Relaxed structures: BaB2TiO6

In BaB2TiO6, one Ti atom in 4 was replaced by Zr or Sb. All runs used one cell of 40 atoms, in which the atoms and the lattice relaxed.

Zr substituting for Ti in BaB2TiO6 (R-3), 1 in 4, relaxed in r2SCAN (VASP):
{"group": "R-3", "cell": {"a": 10.157, "c": 16.545}, "sites": [["B", "6c", 0, 0, 0.2321], ["B", "18f", 0.0062, 0.505, 0.7638], ["Ba", "3a", 0, 0, 0], ["Ba", "9e", 0, 0.5, 0], ["O", "18f", 0.0083, 0.7329, 0.0946], ["O", "18f", 0.0119, 0.2288, 0.0984], ["O", "18f", 0.0496, 0.1534, 0.765], ["O", "18f", 0.0725, 0.8863, 0.5756], ["Ti", "9d", 0, 0.5, 0.5], ["Zr", "3b", 0, 0, 0.5]]}

Zr substituting for Ti in BaB2TiO6 (R-3), 1 in 4, relaxed in PBEsol (Quantum ESPRESSO):
{"group": "R-3", "cell": {"a": 10.132, "c": 16.491}, "sites": [["B", "6c", 0, 0, 0.2321], ["B", "18f", 0.0061, 0.5052, 0.7637], ["Ba", "3a", 0, 0, 0], ["Ba", "9e", 0, 0.5, 0], ["O", "18f", 0.0077, 0.7313, 0.0943], ["O", "18f", 0.0117, 0.2274, 0.0985], ["O", "18f", 0.0483, 0.1537, 0.765], ["O", "18f", 0.0712, 0.8855, 0.5758], ["Ti", "9d", 0, 0.5, 0.5], ["Zr", "3b", 0, 0, 0.5]]}

Sb substituting for Ti in BaB2TiO6 (R-3), 1 in 4, spin-polarized, relaxed in r2SCAN (VASP):
{"group": "R-3", "cell": {"a": 10.111, "c": 16.808}, "sites": [["B", "6c", 0, 0, 0.2319], ["B", "18f", 0.0048, 0.5024, 0.7654], ["Ba", "3a", 0, 0, 0], ["Ba", "9e", 0, 0.5, 0], ["O", "18f", 0.0111, 0.2248, 0.0979], ["O", "18f", 0.012, 0.7288, 0.0986], ["O", "18f", 0.0502, 0.154, 0.7652], ["O", "18f", 0.0629, 0.8781, 0.5766], ["Sb", "3b", 0, 0, 0.5], ["Ti", "9d", 0, 0.5, 0.5]]}
